Relaxed structures: Ga6AlAs4Sb3

One point defect at a time was put into Ga6AlAs4Sb3: Ga-on-Sb antisite (site 3 of 3); As-on-Sb antisite (site 3 of 3). The perfect cell has 28 atoms. Its lattice was held, and the atoms relaxed.

Ga6AlAs4Sb3 (P1), relaxed in r2SCAN+rVV10:
28
Lattice="-6.8476 2.0705 -0.0077 0 8.2822 0 1.2311 -4.1411 -12.3302" pbc="T T T"
Ga -5.523 -2.07 -12.254
Ga -5.523 2.071 -12.254
Sb -1.262 0 -11.83
Sb -1.262 4.141 -11.83
Ga -1.967 -2.07 -10.414
Ga -1.967 2.071 -10.414
As -4.404 2.071 -10.08
As -4.404 6.212 -10.08
Al -5.08 0 -8.9
Al -5.08 4.141 -8.9
As -0.631 -2.071 -8.342
As -0.631 2.07 -8.342
Ga -1.142 0 -7.056
Ga -1.142 4.141 -7.056
Sb -3.744 0 -6.61
Sb -3.744 4.141 -6.61
Ga -4.422 2.071 -5.186
Ga -4.422 6.212 -5.186
As -0.019 -0.001 -4.869
As -0.019 4.141 -4.869
Ga -0.698 2.07 -3.67
Ga -0.698 6.212 -3.67
As -3.09 2.07 -3.129
As -3.09 6.211 -3.129
Ga -3.629 4.141 -1.874
Ga -3.629 8.282 -1.874
Sb -6.202 4.141 -1.402
Sb -6.202 8.282 -1.402

A neutral Ga-on-Sb antisite (site 3 of 3) in Ga6AlAs4Sb3 (P1), 28-atom cell, relaxed in r2SCAN:
28
Lattice="-6.8748 2.0781 -0.0077 0.0001 8.3128 0 1.2361 -4.1563 -12.3793" pbc="T T T"
Ga -5.56 -2.061 -12.303
Ga 1.194 0.012 -12.269
Ga -1.257 -0.011 -11.925
Sb -1.276 4.151 -11.869
Ga -1.964 -1.945 -10.512
Ga -1.932 1.921 -10.511
As -4.418 2.07 -10.159
As -4.414 6.234 -10.124
Al -5.117 0.006 -8.958
Al -5.096 4.14 -8.951
As -0.642 -2.073 -8.393
As -0.63 2.08 -8.388
Ga -1.141 0.001 -7.091
Ga -1.147 4.157 -7.09
Sb -3.76 -0.002 -6.65
Sb -3.759 4.156 -6.64
Ga -4.442 2.072 -5.206
Ga -4.452 6.235 -5.203
As -0.02 0.002 -4.88
As -0.027 4.157 -4.875
Ga -0.693 2.071 -3.654
Ga -0.706 6.241 -3.664
As -3.115 2.095 -3.128
As -3.115 6.218 -3.133
Ga -3.633 8.307 -1.889
Ga -3.538 4.153 -1.758
Sb -6.198 4.197 -1.376
Sb -6.227 8.307 -1.39

A neutral Ga-on-Sb antisite (site 3 of 3) in Ga6AlAs4Sb3 (P1), 28-atom cell, relaxed in PBEsol:
28
Lattice="-6.8543 2.0737 -0.0069 0.0004 8.2961 0.001 1.2331 -4.1495 -12.3456" pbc="T T T"
Ga -5.544 -2.056 -12.273
Ga 1.189 0.011 -12.232
Ga -1.251 -0.015 -11.892
Sb -1.272 4.141 -11.827
Ga -1.955 -1.939 -10.485
Ga -1.917 1.91 -10.484
As -4.393 2.066 -10.136
As -4.397 6.219 -10.099
Al -5.101 0.006 -8.939
Al -5.079 4.128 -8.926
As -0.644 -2.071 -8.37
As -0.631 2.077 -8.363
Ga -1.134 0 -7.072
Ga -1.139 4.149 -7.068
Sb -3.747 -0.003 -6.636
Sb -3.745 4.148 -6.62
Ga -4.43 2.065 -5.192
Ga -4.44 6.223 -5.187
As -0.022 0.001 -4.864
As -0.029 4.148 -4.856
Ga -0.707 6.227 -3.654
Ga -0.696 2.066 -3.643
As -3.112 2.091 -3.115
As -3.11 6.204 -3.119
Ga -3.62 8.29 -1.878
Ga -3.528 4.144 -1.75
Sb -6.179 4.193 -1.376
Sb -6.209 8.289 -1.386

A neutral Ga-on-Sb antisite (site 3 of 3) in Ga6AlAs4Sb3 (P1), 28-atom cell, relaxed in r2SCAN+rVV10:
28
Lattice="-6.8476 2.0705 -0.0077 0 8.2822 0 1.2311 -4.1411 -12.3302" pbc="T T T"
Ga -5.536 -2.052 -12.257
Ga 1.188 0.012 -12.22
Ga -1.251 -0.012 -11.878
Sb -1.271 4.136 -11.818
Ga -1.955 -1.935 -10.471
Ga -1.922 1.911 -10.471
As -4.396 2.062 -10.121
As -4.395 6.211 -10.086
Al -5.097 0.006 -8.925
Al -5.075 4.124 -8.917
As -0.642 -2.066 -8.359
As -0.629 2.072 -8.354
Ga -1.136 0.001 -7.063
Ga -1.142 4.141 -7.062
Sb -3.745 -0.002 -6.623
Sb -3.744 4.141 -6.613
Ga -4.426 2.064 -5.182
Ga -4.436 6.212 -5.179
As -0.022 0.002 -4.859
As -0.029 4.142 -4.855
Ga -0.706 6.217 -3.651
Ga -0.693 2.064 -3.64
As -3.104 2.088 -3.112
As -3.104 6.195 -3.118
Ga -3.617 8.277 -1.879
Ga -3.522 4.138 -1.749
Sb -6.172 4.184 -1.374
Sb -6.203 8.276 -1.387

A neutral As-on-Sb antisite (site 3 of 3) in Ga6AlAs4Sb3 (P1), 28-atom cell, relaxed in r2SCAN:
28
Lattice="-6.8748 2.0781 -0.0077 0.0001 8.3128 0 1.2361 -4.1563 -12.3793" pbc="T T T"
Ga -5.546 -2.076 -12.307
Ga 1.18 -0.001 -12.267
As -1.28 0 -11.869
Sb -1.264 4.157 -11.885
Ga -1.936 -1.993 -10.531
Ga -1.958 1.995 -10.549
As -4.424 2.059 -10.153
As -4.389 6.254 -10.135
Al -5.067 4.152 -8.959
Al -5.087 0.005 -8.922
As -0.628 -2.059 -8.411
As -0.623 2.058 -8.437
Ga -1.135 0.007 -7.092
Ga -1.149 4.15 -7.136
Sb -3.749 0.004 -6.606
Sb -3.756 4.152 -6.642
Ga -4.428 2.093 -5.174
Ga -4.434 6.22 -5.19
As -0.018 0.005 -4.885
As -0.026 4.152 -4.916
Ga -0.699 2.082 -3.671
Ga -0.702 6.232 -3.685
As -3.107 2.098 -3.083
As -3.099 6.211 -3.107
Ga -3.657 8.298 -1.872
Ga -3.615 4.169 -1.744
Sb -6.236 4.179 -1.374
Sb -6.254 8.29 -1.389

A neutral As-on-Sb antisite (site 3 of 3) in Ga6AlAs4Sb3 (P1), 28-atom cell, relaxed in PBEsol:
28
Lattice="-6.8543 2.0737 -0.0069 0.0004 8.2961 0.001 1.2331 -4.1495 -12.3456" pbc="T T T"
Ga -5.526 -2.073 -12.276
Ga 1.177 -0.003 -12.234
As -1.274 -0.001 -11.835
Sb -1.257 4.147 -11.849
Ga -1.928 -1.99 -10.502
Ga -1.951 1.989 -10.52
As -4.407 2.053 -10.126
As -4.372 6.241 -10.108
Al -5.071 0.003 -8.894
Al -5.052 4.143 -8.935
As -0.631 -2.056 -8.386
As -0.625 2.053 -8.413
Ga -1.129 0.006 -7.072
Ga -1.144 4.14 -7.118
Sb -3.735 0.003 -6.583
Sb -3.744 4.142 -6.622
Ga -4.415 2.089 -5.157
Ga -4.421 6.206 -5.172
As -0.017 0.004 -4.87
As -0.027 4.142 -4.902
Ga -0.7 2.078 -3.664
Ga -0.7 6.218 -3.678
As -3.1 2.094 -3.069
As -3.09 6.196 -3.095
Ga -3.645 8.28 -1.864
Ga -3.604 4.161 -1.736
Sb -6.219 4.173 -1.374
Sb -6.236 8.272 -1.386

A neutral As-on-Sb antisite (site 3 of 3) in Ga6AlAs4Sb3 (P1), 28-atom cell, relaxed in r2SCAN+rVV10:
28
Lattice="-6.8476 2.0705 -0.0077 0 8.2822 0 1.2311 -4.1411 -12.3302" pbc="T T T"
Ga -5.522 -2.069 -12.26
Ga 1.175 -0.001 -12.22
As -1.275 0 -11.821
Sb -1.258 4.142 -11.836
Ga -1.929 -1.985 -10.489
Ga -1.951 1.987 -10.507
As -4.406 2.051 -10.114
As -4.37 6.232 -10.096
Al -5.067 0.005 -8.886
Al -5.048 4.137 -8.925
As -0.628 -2.051 -8.377
As -0.623 2.05 -8.404
Ga -1.13 0.007 -7.064
Ga -1.144 4.134 -7.109
Sb -3.733 0.004 -6.576
Sb -3.741 4.136 -6.614
Ga -4.418 6.196 -5.166
Ga -4.411 2.086 -5.149
As -0.018 0.005 -4.865
As -0.027 4.136 -4.897
Ga -0.698 2.075 -3.659
Ga -0.699 6.208 -3.674
As -3.095 2.092 -3.067
As -3.086 6.187 -3.093
Ga -3.641 8.267 -1.864
Ga -3.599 4.154 -1.735
Sb -6.21 4.165 -1.372
Sb -6.229 8.259 -1.387
